Crystal record: Y3Sc2GaN6 (P4/mmm)

Y3Sc2GaN6 was derived from Y3Sc2InN6 (P4/mmm; itself made from ScN by substitution) by replacing In by Ga.

Our DFT code relaxed the cell in HSE06, with our DFT code's soft PAW datasets, plane waves to 420 eV, Gaussian smearing of 0.02 eV. A copy was also relaxed with r2SCAN (our DFT code) and r2SCAN+SOC (our DFT code).

Computing times, on virtual CPUs of a shared AMD EPYC server
Method | k-points | One run
HSE06 (our DFT code) | 7×7×2 | 49 s on 2 CPUs
r2SCAN (our DFT code) | 7×7×2 | 23 s on 1 CPU
r2SCAN+SOC (our DFT code) | 7×7×2 | 96 s on 1 CPU
HLE17 (VASP) | 7×7×2 | not given
HSE12 (our DFT code) | 5×5×2 | 62 s on 1 CPU
One run is the wall time to compute the 12-atom cell from scratch, at fixed geometry with those k-points, plus any analysis of its bands, orbitals and charges, which differs between methods. Semilocal runs correct the energies, forces and stresses of HSE12 (our DFT code) for a coarse k-mesh, and a single run's time leaves them out.

A machine-learned potential finds that this structure, once disturbed, distorts and gains at least 33 meV per atom.

The crystal is tetragonal (P4/mmm). Its primitive cell in fractional coordinates:
a, b, c = 3.319, 3.319, 13.967 Å; α, β, γ = 90°, 90°, 90°
N 0 0 0.8362
N 0.5 0.5 0
N 0 0 0.1638
N 0.5 0.5 0.3317
N 0 0 0.5
N 0.5 0.5 0.6683
Sc 0 0 0.6683
Sc 0 0 0.3317
Y 0.5 0.5 0.8385
Y 0.5 0.5 0.1615
Y 0.5 0.5 0.5
Ga 0 0 0

Y has 6 N at 2.26 to 2.38 Å; Sc has 6 N at 2.35 Å; Ga has 6 N at 2.29 to 2.35 Å.

Property | HSE06 | r2SCAN | r2SCAN+SOC
Band gap (eV) | 1.19 | 0.60 | 0.58
Formation energy (eV/atom) | −1.475 | −1.594 | −1.594
Volume per atom (Å³) | 12.82 | 12.94 | 12.94
Harmonic-mean electron mass (m_e) | n/a | 0.262 | n/a
Harmonic-mean hole mass (m_e) | n/a | 0.36 | n/a

In HSE06 the gap is direct. Local-orbital LDA in the program CP2K disagrees on the band gap, giving 0.08 eV. All-electron LDA (VWN) in the program FLEUR disagrees on the band gap, giving 0.10 eV.

At 0 K, PBEsol in our DFT code finds it unstable, with imaginary vibration at the zone centre (down to 250i cm⁻¹).